Relaxed structures: Ni3Sn

Films of Ni3Sn with (100) faces were cut to different thicknesses. Each has the bulk's composition, and bare surfaces. Indices refer to the conventional cell of the ordered crystal (Pmmn). On the hexagonal axes of the simpler crystal in which Ni and Sn aren't told apart, (100) is of the type {0001}. The in-plane lattice was held at the bulk's, and all atoms relaxed.

The (100) surface of Ni3Sn (Pmmn), 4.3 Å film, relaxed in PBE (VASP):
8
Lattice="5.3443 0 0 0 4.5524 0 0 0 15.1382" pbc="T T F"
Sn 2.672 1.501 6.253
Ni 0 1.473 6.602
Ni 1.264 3.756 6.622
Ni 4.08 3.756 6.622
Ni 1.408 0.796 8.516
Ni 3.936 0.796 8.516
Ni 2.672 3.079 8.536
Sn 0 3.051 8.886

The (100) surface of Ni3Sn (Pmmn), 6.4 Å film, relaxed in PBE (VASP):
12
Lattice="5.3443 0 0 0 4.5524 0 0 0 17.2764" pbc="T T F"
Sn 2.672 1.506 6.361
Ni 1.309 3.777 6.547
Ni 4.035 3.777 6.547
Ni 0 1.418 6.576
Ni 1.37 0.764 8.638
Ni 3.975 0.764 8.638
Sn 0 3.046 8.638
Ni 2.672 3.14 8.638
Ni 0 1.418 10.7
Ni 1.309 3.777 10.73
Ni 4.035 3.777 10.73
Sn 2.672 1.506 10.916

The (100) surface of Ni3Sn (Pmmn), 8.6 Å film, relaxed in PBE (VASP):
16
Lattice="5.3443 0 0 0 4.5524 0 0 0 19.4145" pbc="T T F"
Sn 2.672 1.524 6.333
Ni 0 1.466 6.564
Ni 1.293 3.785 6.562
Ni 4.051 3.785 6.562
Ni 1.344 0.779 8.587
Ni 4 0.779 8.587
Ni 2.672 3.179 8.634
Sn 0 3.064 8.705
Sn 2.672 1.489 10.709
Ni 0 1.374 10.781
Ni 1.328 3.774 10.828
Ni 4.016 3.774 10.828
Ni 1.379 0.767 12.852
Ni 3.965 0.767 12.852
Ni 2.672 3.086 12.851
Sn 0 3.029 13.081
